Relaxed structures: GaAl5P3As3

In GaAl5P3As3, one As atom in 6 (site 2 of 3) was replaced by Se or Sb. All runs used one cell of 24 atoms, in which the atoms and the lattice relaxed.

GaAl5P3As3 (P1), relaxed in PBE (VASP):
24
Lattice="-2.2963 -3.9692 6.4895 2.2958 -3.9745 -6.493 10.3186 1.9866 -0.004" pbc="T T T"
As 2.299 -3.973 -4.083
P 5.727 -1.987 -4.053
As 9.17 -3.973 -4.043
Al 4.625 -3.973 -3.29
Al 1.164 -5.959 -3.179
Al 1.165 -1.987 -3.177
Al 7.968 -1.987 -3.23
P 1.132 -5.958 -0.795
As 4.598 -3.971 -0.819
P 1.133 -1.986 -0.793
P 8.03 -1.986 -0.835
As 4.599 0.001 -0.817
Al 10.305 -1.985 -0.073
Ga 3.398 -5.957 0.034
Al 6.942 -3.972 -0.022
Ga 3.398 -1.985 0.036
Al 6.942 0 -0.02
As 0.002 -3.97 2.408
As 6.874 -3.97 2.448
P 3.431 -1.985 2.438
Al 2.329 -3.971 3.201
Al 5.672 -1.984 3.261
P 5.734 -1.983 5.656
Al 8.009 -1.983 6.418

Se substituting for As (site 2 of 3) in GaAl5P3As3 (P1), 1 in 6, relaxed in PBE (VASP):
24
Lattice="-2.3248 -3.9487 6.5004 2.3329 -3.9965 -6.5267 10.324 1.9757 -0.0478" pbc="T T T"
As 2.332 -3.981 -4.095
As 9.201 -3.993 -4.108
P 5.761 -1.992 -4.071
Al 4.679 -3.993 -3.385
Al 8.007 -2.009 -3.275
Al 1.189 -5.971 -3.21
Al 1.174 -1.994 -3.21
Se 4.621 -3.975 -0.875
P 8.043 -1.994 -0.889
As 4.626 -0.011 -0.859
P 1.131 -5.953 -0.83
P 1.112 -1.983 -0.825
Al 7.008 -3.987 -0.085
Al 10.317 -1.998 -0.127
Al 6.966 -0.015 -0.05
Ga 3.346 -6.079 0.052
Ga 3.328 -1.891 0.069
As -0.011 -3.957 2.397
As 6.855 -3.968 2.38
P 3.43 -1.988 2.448
Al 2.314 -3.97 3.178
Al 5.676 -1.982 3.244
P 5.718 -1.98 5.634
Al 8.001 -1.97 6.4

Sb substituting for As (site 2 of 3) in GaAl5P3As3 (P1), 1 in 6, relaxed in PBE (VASP):
24
Lattice="-2.3137 -3.9961 6.536 2.3134 -4.0015 -6.5395 10.3877 1.9999 -0.0074" pbc="T T T"
As 2.286 -4 -4.142
As 9.234 -4.001 -4.075
P 5.764 -1.997 -4.083
Al 4.645 -4.001 -3.432
Al 8.026 -2.006 -3.257
Al 1.173 -6.002 -3.201
Al 1.188 -1.999 -3.181
P 1.107 -6.014 -0.803
Sb 4.645 -3.999 -0.827
P 1.137 -1.983 -0.79
P 8.118 -1.979 -0.844
As 4.622 0.001 -0.82
Al 10.393 -1.987 -0.074
Al 7.129 -3.996 0.025
Al 6.98 -0.003 -0.018
Ga 3.362 -6.065 0.06
Ga 3.377 -1.931 0.069
As 0 -3.997 2.426
As 6.941 -3.997 2.497
P 3.45 -2.002 2.455
Al 2.333 -3.998 3.226
Al 5.707 -1.993 3.275
P 5.771 -2.017 5.681
Al 8.03 -2.009 6.441
